Relaxed structures: Sr2HfFeO6

In Sr2HfFeO6, every Hf atom was replaced by Ti, Zr or Sn. Each began in the structure of Sr2HfFeO6, and the atoms and the lattice relaxed within its symmetry.

Sr2HfFeO6 (Fm-3m), spin-polarized, unstable to distortion according to a learned potential, relaxed in LAK (VASP):
{"group": "Fm-3m", "cell": {"a": 7.906}, "sites": [["Fe", "4a", 0, 0, 0], ["Hf", "4b", 0, 0, 0.5], ["O", "24e", 0, 0, 0.2402], ["Sr", "8c", 0.25, 0.25, 0.25]]}

Sr2TiFeO6 (Fm-3m), spin-polarized, relaxed in PBEsol (VASP):
{"group": "Fm-3m", "cell": {"a": 7.63}, "sites": [["Fe", "4a", 0, 0, 0], ["O", "24e", 0, 0, 0.2452], ["Sr", "8c", 0.25, 0.25, 0.25], ["Ti", "4b", 0, 0, 0.5]]}

Sr2TiFeO6 (Fm-3m), spin-polarized, relaxed in LAK (VASP) (doubtful):
{"group": "Fm-3m", "cell": {"a": 7.825}, "sites": [["Fe", "4a", 0, 0, 0], ["O", "24e", 0, 0, 0.2488], ["Sr", "8c", 0.25, 0.25, 0.25], ["Ti", "4b", 0, 0, 0.5]]}

Sr2ZrFeO6 (Fm-3m), spin-polarized, unstable to distortion according to a learned potential, relaxed in r2SCAN (VASP) (doubtful):
{"group": "Fm-3m", "cell": {"a": 7.882}, "sites": [["Fe", "4a", 0, 0, 0], ["O", "24e", 0, 0, 0.2381], ["Sr", "8c", 0.25, 0.25, 0.25], ["Zr", "4b", 0, 0, 0.5]]}

Sr2ZrFeO6 (Fm-3m), spin-polarized, unstable to distortion according to a learned potential, relaxed in PBEsol (VASP):
{"group": "Fm-3m", "cell": {"a": 7.844}, "sites": [["Fe", "4a", 0, 0, 0], ["O", "24e", 0, 0, 0.238], ["Sr", "8c", 0.25, 0.25, 0.25], ["Zr", "4b", 0, 0, 0.5]]}

Sr2ZrFeO6 (Fm-3m), spin-polarized, unstable to distortion according to a learned potential, relaxed in LAK (VASP):
{"group": "Fm-3m", "cell": {"a": 7.947}, "sites": [["Fe", "4a", 0, 0, 0], ["O", "24e", 0, 0, 0.2386], ["Sr", "8c", 0.25, 0.25, 0.25], ["Zr", "4b", 0, 0, 0.5]]}

Sr2SnFeO6 (Fm-3m), spin-polarized, unstable to distortion according to a learned potential, relaxed in r2SCAN (VASP) (doubtful):
{"group": "Fm-3m", "cell": {"a": 7.917}, "sites": [["Fe", "4a", 0, 0, 0], ["O", "24e", 0, 0, 0.2427], ["Sn", "4b", 0, 0, 0.5], ["Sr", "8c", 0.25, 0.25, 0.25]]}

Sr2SnFeO6 (Fm-3m), spin-polarized, unstable to distortion according to a learned potential, relaxed in PBEsol (VASP):
{"group": "Fm-3m", "cell": {"a": 7.874}, "sites": [["Fe", "4a", 0, 0, 0], ["O", "24e", 0, 0, 0.2409], ["Sn", "4b", 0, 0, 0.5], ["Sr", "8c", 0.25, 0.25, 0.25]]}

Sr2SnFeO6 (Fm-3m), spin-polarized, unstable to distortion according to a learned potential, relaxed in LAK (VASP):
{"group": "Fm-3m", "cell": {"a": 7.968}, "sites": [["Fe", "4a", 0, 0, 0], ["O", "24e", 0, 0, 0.2436], ["Sn", "4b", 0, 0, 0.5], ["Sr", "8c", 0.25, 0.25, 0.25]]}

Sr2TiFeO6 (Fm-3m), held on the lattice of Sr2HfFeO6, spin-polarized, relaxed in r2SCAN (VASP) (doubtful):
{"group": "Fm-3m", "cell": {"a": 7.843}, "sites": [["Fe", "4a", 0, 0, 0], ["O", "24e", 0, 0, 0.2488], ["Sr", "8c", 0.25, 0.25, 0.25], ["Ti", "4b", 0, 0, 0.5]]}

Sr2TiFeO6 (Fm-3m), held on the lattice of Sr2HfFeO6, spin-polarized, relaxed in PBEsol (VASP) (doubtful):
{"group": "Fm-3m", "cell": {"a": 7.811}, "sites": [["Fe", "4a", 0, 0, 0], ["O", "24e", 0, 0, 0.2455], ["Sr", "8c", 0.25, 0.25, 0.25], ["Ti", "4b", 0, 0, 0.5]]}

Sr2TiFeO6 (Fm-3m), held on the lattice of Sr2HfFeO6, spin-polarized, relaxed in LAK (VASP):
{"group": "Fm-3m", "cell": {"a": 7.906}, "sites": [["Fe", "4a", 0, 0, 0], ["O", "24e", 0, 0, 0.2492], ["Sr", "8c", 0.25, 0.25, 0.25], ["Ti", "4b", 0, 0, 0.5]]}
